Relaxed structures: Si2HCl5

Hydrostatic pressure was applied to Si2HCl5. The atoms and the lattice relaxed at each pressure.

Si2HCl5 (P21/c), relaxed in r2SCAN+D3(BJ) (our DFT code):
{"group": "P2_1/c", "cell": {"a": 7.173, "b": 12.416, "c": 9.821, "beta": 107.13}, "sites": [["Cl", "4e", 0.0812, 0.6035, 0.3785], ["Cl", "4e", 0.0921, 0.1739, 0.8009], ["Cl", "4e", 0.1784, 0.0891, 0.463], ["Cl", "4e", 0.342, 0.6881, 0.1066], ["Cl", "4e", 0.4538, 0.5211, 0.6867], ["H", "4e", 0.4582, 0.1989, 0.0928], ["Si", "4e", 0.1477, 0.1676, 0.2756], ["Si", "4e", 0.4383, 0.1411, 0.2186]]}

Si2HCl5 (P21/c), relaxed in rVV10 (our DFT code):
{"group": "P2_1/c", "cell": {"a": 7.149, "b": 12.298, "c": 9.671, "beta": 107.13}, "sites": [["Cl", "4e", 0.0857, 0.6018, 0.3807], ["Cl", "4e", 0.089, 0.1708, 0.803], ["Cl", "4e", 0.1808, 0.0877, 0.4694], ["Cl", "4e", 0.3375, 0.6891, 0.1025], ["Cl", "4e", 0.4554, 0.5247, 0.6855], ["H", "4e", 0.4618, 0.1995, 0.0889], ["Si", "4e", 0.1473, 0.1677, 0.2765], ["Si", "4e", 0.4404, 0.1411, 0.2173]]}

Si2HCl5 (P21/c), relaxed in r2SCAN+D3(BJ)-ATM (our DFT code):
{"group": "P2_1/c", "cell": {"a": 7.193, "b": 12.455, "c": 9.872, "beta": 107.12}, "sites": [["Cl", "4e", 0.0806, 0.6039, 0.3786], ["Cl", "4e", 0.0928, 0.1744, 0.8003], ["Cl", "4e", 0.1771, 0.0892, 0.4613], ["Cl", "4e", 0.3434, 0.6885, 0.1078], ["Cl", "4e", 0.454, 0.5203, 0.6867], ["H", "4e", 0.4566, 0.1991, 0.0931], ["Si", "4e", 0.1475, 0.1675, 0.275], ["Si", "4e", 0.4375, 0.1412, 0.2185]]}

Si2HCl5 (P21/c), relaxed in HSE06+D3(BJ) (our DFT code):
{"group": "P2_1/c", "cell": {"a": 7.19, "b": 12.395, "c": 9.763, "beta": 107.14}, "sites": [["Cl", "4e", 0.0799, 0.603, 0.3795], ["Cl", "4e", 0.0913, 0.1745, 0.8003], ["Cl", "4e", 0.1769, 0.0889, 0.4634], ["Cl", "4e", 0.3445, 0.6884, 0.1048], ["Cl", "4e", 0.4553, 0.5208, 0.6874], ["H", "4e", 0.4579, 0.1995, 0.0927], ["Si", "4e", 0.1474, 0.1672, 0.2753], ["Si", "4e", 0.438, 0.1412, 0.219]]}

Si2HCl5 (P21/c), relaxed in vdW-DF2 (SIESTA):
{"group": "P2_1/c", "cell": {"a": 7.221, "b": 12.37, "c": 9.746, "beta": 107.15}, "sites": [["Cl", "4e", 0.0847, 0.1659, 0.8062], ["Cl", "4e", 0.0906, 0.6021, 0.3799], ["Cl", "4e", 0.1793, 0.0887, 0.4769], ["Cl", "4e", 0.3375, 0.6873, 0.093], ["Cl", "4e", 0.4466, 0.5286, 0.6886], ["H", "4e", 0.4632, 0.1996, 0.0943], ["Si", "4e", 0.145, 0.1696, 0.2804], ["Si", "4e", 0.4378, 0.1411, 0.2216]]}

Si2HCl5 (P21/c), at 0.5 GPa, relaxed in r2SCAN+D3(BJ) (our DFT code):
{"group": "P2_1/c", "cell": {"a": 7.047, "b": 12.215, "c": 9.585, "beta": 106.99}, "sites": [["Cl", "4e", 0.0852, 0.6015, 0.3797], ["Cl", "4e", 0.0865, 0.1715, 0.8019], ["Cl", "4e", 0.1833, 0.0886, 0.4685], ["Cl", "4e", 0.3359, 0.6875, 0.103], ["Cl", "4e", 0.4537, 0.5246, 0.6863], ["H", "4e", 0.4654, 0.1983, 0.0884], ["Si", "4e", 0.147, 0.1683, 0.276], ["Si", "4e", 0.4419, 0.1407, 0.2171]]}

Si2HCl5 (P21/c), at 0.5 GPa, relaxed in rVV10 (our DFT code):
{"group": "P2_1/c", "cell": {"a": 7.046, "b": 12.157, "c": 9.486, "beta": 107.03}, "sites": [["Cl", "4e", 0.0839, 0.1694, 0.8035], ["Cl", "4e", 0.0889, 0.5997, 0.3815], ["Cl", "4e", 0.185, 0.0873, 0.4739], ["Cl", "4e", 0.3328, 0.6886, 0.0995], ["Cl", "4e", 0.4555, 0.5273, 0.6856], ["H", "4e", 0.4675, 0.1989, 0.0854], ["Si", "4e", 0.1468, 0.168, 0.2768], ["Si", "4e", 0.4432, 0.1408, 0.2161]]}

Si2HCl5 (P21/c), at 0.5 GPa, relaxed in r2SCAN+D3(BJ)-ATM (our DFT code):
{"group": "P2_1/c", "cell": {"a": 7.065, "b": 12.237, "c": 9.614, "beta": 106.98}, "sites": [["Cl", "4e", 0.0846, 0.6021, 0.3796], ["Cl", "4e", 0.0876, 0.1715, 0.8018], ["Cl", "4e", 0.1825, 0.0888, 0.4676], ["Cl", "4e", 0.3368, 0.6875, 0.1036], ["Cl", "4e", 0.4533, 0.5242, 0.6863], ["H", "4e", 0.4646, 0.1982, 0.0888], ["Si", "4e", 0.1472, 0.1684, 0.2758], ["Si", "4e", 0.4414, 0.1407, 0.2172]]}

Si2HCl5 (P21/c), at 0.5 GPa, relaxed in HSE06+D3(BJ) (our DFT code):
{"group": "P2_1/c", "cell": {"a": 7.056, "b": 12.196, "c": 9.532, "beta": 107.01}, "sites": [["Cl", "4e", 0.0845, 0.6009, 0.3801], ["Cl", "4e", 0.0857, 0.1722, 0.8015], ["Cl", "4e", 0.1819, 0.0885, 0.4693], ["Cl", "4e", 0.3381, 0.6875, 0.1009], ["Cl", "4e", 0.4549, 0.5244, 0.6872], ["H", "4e", 0.4653, 0.1987, 0.0888], ["Si", "4e", 0.1466, 0.1677, 0.2761], ["Si", "4e", 0.4416, 0.1407, 0.2178]]}

Si2HCl5 (P21/c), at 0.5 GPa, relaxed in vdW-DF2 (SIESTA):
{"group": "P2_1/c", "cell": {"a": 7.136, "b": 12.274, "c": 9.598, "beta": 106.95}, "sites": [["Cl", "4e", 0.082, 0.1642, 0.8083], ["Cl", "4e", 0.093, 0.6016, 0.3789], ["Cl", "4e", 0.1831, 0.0893, 0.4816], ["Cl", "4e", 0.3337, 0.6864, 0.0908], ["Cl", "4e", 0.4449, 0.5301, 0.6879], ["H", "4e", 0.4677, 0.1994, 0.0919], ["Si", "4e", 0.145, 0.1705, 0.2819], ["Si", "4e", 0.4397, 0.1411, 0.2208]]}

Si2HCl5 (P21/c), at 1 GPa, relaxed in r2SCAN+D3(BJ) (our DFT code):
{"group": "P2_1/c", "cell": {"a": 6.961, "b": 12.073, "c": 9.42, "beta": 106.85}, "sites": [["Cl", "4e", 0.0832, 0.1692, 0.8034], ["Cl", "4e", 0.0879, 0.6008, 0.3799], ["Cl", "4e", 0.1865, 0.0887, 0.4729], ["Cl", "4e", 0.3319, 0.6865, 0.0999], ["Cl", "4e", 0.4522, 0.527, 0.6861], ["H", "4e", 0.4707, 0.1978, 0.0858], ["Si", "4e", 0.1467, 0.1692, 0.2768], ["Si", "4e", 0.4442, 0.1404, 0.2165]]}

Si2HCl5 (P21/c), at 1 GPa, relaxed in rVV10 (our DFT code):
{"group": "P2_1/c", "cell": {"a": 6.97, "b": 12.039, "c": 9.35, "beta": 106.87}, "sites": [["Cl", "4e", 0.0811, 0.1674, 0.805], ["Cl", "4e", 0.0913, 0.5993, 0.3815], ["Cl", "4e", 0.1875, 0.0876, 0.4776], ["Cl", "4e", 0.3295, 0.6873, 0.0966], ["Cl", "4e", 0.4535, 0.5296, 0.6856], ["H", "4e", 0.4725, 0.1982, 0.0834], ["Si", "4e", 0.1464, 0.1689, 0.2776], ["Si", "4e", 0.4452, 0.1404, 0.2157]]}

Si2HCl5 (P21/c), at 1 GPa, relaxed in r2SCAN+D3(BJ)-ATM (our DFT code):
{"group": "P2_1/c", "cell": {"a": 6.976, "b": 12.091, "c": 9.444, "beta": 106.86}, "sites": [["Cl", "4e", 0.0841, 0.1693, 0.8033], ["Cl", "4e", 0.0873, 0.6012, 0.3799], ["Cl", "4e", 0.186, 0.0889, 0.4722], ["Cl", "4e", 0.3325, 0.6865, 0.1004], ["Cl", "4e", 0.452, 0.5267, 0.6861], ["H", "4e", 0.4701, 0.1979, 0.0863], ["Si", "4e", 0.1469, 0.1693, 0.2767], ["Si", "4e", 0.4438, 0.1405, 0.2166]]}

Si2HCl5 (P21/c), at 1 GPa, relaxed in HSE06+D3(BJ) (our DFT code):
{"group": "P2_1/c", "cell": {"a": 6.962, "b": 12.053, "c": 9.371, "beta": 106.85}, "sites": [["Cl", "4e", 0.0822, 0.1699, 0.8031], ["Cl", "4e", 0.0878, 0.6001, 0.3801], ["Cl", "4e", 0.185, 0.0886, 0.4736], ["Cl", "4e", 0.334, 0.6863, 0.098], ["Cl", "4e", 0.4531, 0.527, 0.687], ["H", "4e", 0.4707, 0.198, 0.0862], ["Si", "4e", 0.1461, 0.1686, 0.277], ["Si", "4e", 0.4438, 0.1403, 0.2171]]}

Si2HCl5 (P21/c), at 1 GPa, relaxed in vdW-DF2 (SIESTA):
{"group": "P2_1/c", "cell": {"a": 7.063, "b": 12.188, "c": 9.486, "beta": 106.82}, "sites": [["Cl", "4e", 0.0791, 0.1636, 0.8085], ["Cl", "4e", 0.0944, 0.6005, 0.3797], ["Cl", "4e", 0.186, 0.0888, 0.4836], ["Cl", "4e", 0.3303, 0.6861, 0.0897], ["Cl", "4e", 0.4456, 0.5314, 0.6876], ["H", "4e", 0.4716, 0.1991, 0.0893], ["Si", "4e", 0.145, 0.1706, 0.2817], ["Si", "4e", 0.442, 0.1411, 0.2195]]}

Si2HCl5 (P21/c), at 1.5 GPa, relaxed in r2SCAN+D3(BJ) (our DFT code):
{"group": "P2_1/c", "cell": {"a": 6.892, "b": 11.97, "c": 9.293, "beta": 106.76}, "sites": [["Cl", "4e", 0.0802, 0.1678, 0.8046], ["Cl", "4e", 0.0901, 0.5999, 0.38], ["Cl", "4e", 0.1891, 0.0887, 0.4764], ["Cl", "4e", 0.3288, 0.6859, 0.0974], ["Cl", "4e", 0.4514, 0.5287, 0.6859], ["H", "4e", 0.4744, 0.1977, 0.0839], ["Si", "4e", 0.1464, 0.1697, 0.2776], ["Si", "4e", 0.4459, 0.1404, 0.216]]}

Si2HCl5 (P21/c), at 1.5 GPa, relaxed in rVV10 (our DFT code):
{"group": "P2_1/c", "cell": {"a": 6.907, "b": 11.942, "c": 9.241, "beta": 106.75}, "sites": [["Cl", "4e", 0.0787, 0.1658, 0.8061], ["Cl", "4e", 0.0932, 0.599, 0.3814], ["Cl", "4e", 0.1896, 0.0879, 0.4807], ["Cl", "4e", 0.327, 0.6863, 0.0943], ["Cl", "4e", 0.4519, 0.5313, 0.6856], ["H", "4e", 0.4762, 0.1978, 0.0818], ["Si", "4e", 0.1462, 0.1697, 0.2783], ["Si", "4e", 0.4466, 0.1402, 0.2152]]}

Si2HCl5 (P21/c), at 1.5 GPa, relaxed in r2SCAN+D3(BJ)-ATM (our DFT code):
{"group": "P2_1/c", "cell": {"a": 6.907, "b": 11.983, "c": 9.316, "beta": 106.76}, "sites": [["Cl", "4e", 0.0812, 0.1677, 0.8045], ["Cl", "4e", 0.0895, 0.6004, 0.38], ["Cl", "4e", 0.1886, 0.0889, 0.4757], ["Cl", "4e", 0.3293, 0.6858, 0.0979], ["Cl", "4e", 0.451, 0.5285, 0.6859], ["H", "4e", 0.474, 0.1976, 0.0842], ["Si", "4e", 0.1466, 0.1699, 0.2774], ["Si", "4e", 0.4456, 0.1404, 0.216]]}

Si2HCl5 (P21/c), at 1.5 GPa, relaxed in HSE06+D3(BJ) (our DFT code):
{"group": "P2_1/c", "cell": {"a": 6.889, "b": 11.941, "c": 9.247, "beta": 106.72}, "sites": [["Cl", "4e", 0.0797, 0.168, 0.8045], ["Cl", "4e", 0.0903, 0.5998, 0.3801], ["Cl", "4e", 0.1876, 0.0888, 0.477], ["Cl", "4e", 0.3308, 0.6855, 0.0957], ["Cl", "4e", 0.4515, 0.529, 0.6868], ["H", "4e", 0.4749, 0.1977, 0.0841], ["Si", "4e", 0.1458, 0.1695, 0.2777], ["Si", "4e", 0.4456, 0.1401, 0.2165]]}

Si2HCl5 (P21/c), at 1.5 GPa, relaxed in vdW-DF2 (SIESTA):
{"group": "P2_1/c", "cell": {"a": 7.002, "b": 12.113, "c": 9.391, "beta": 106.68}, "sites": [["Cl", "4e", 0.0771, 0.1629, 0.808], ["Cl", "4e", 0.095, 0.5996, 0.3808], ["Cl", "4e", 0.189, 0.0886, 0.4848], ["Cl", "4e", 0.3269, 0.6858, 0.0897], ["Cl", "4e", 0.4463, 0.5328, 0.6873], ["H", "4e", 0.4752, 0.1984, 0.0859], ["Si", "4e", 0.1456, 0.1709, 0.281], ["Si", "4e", 0.4443, 0.1409, 0.2176]]}
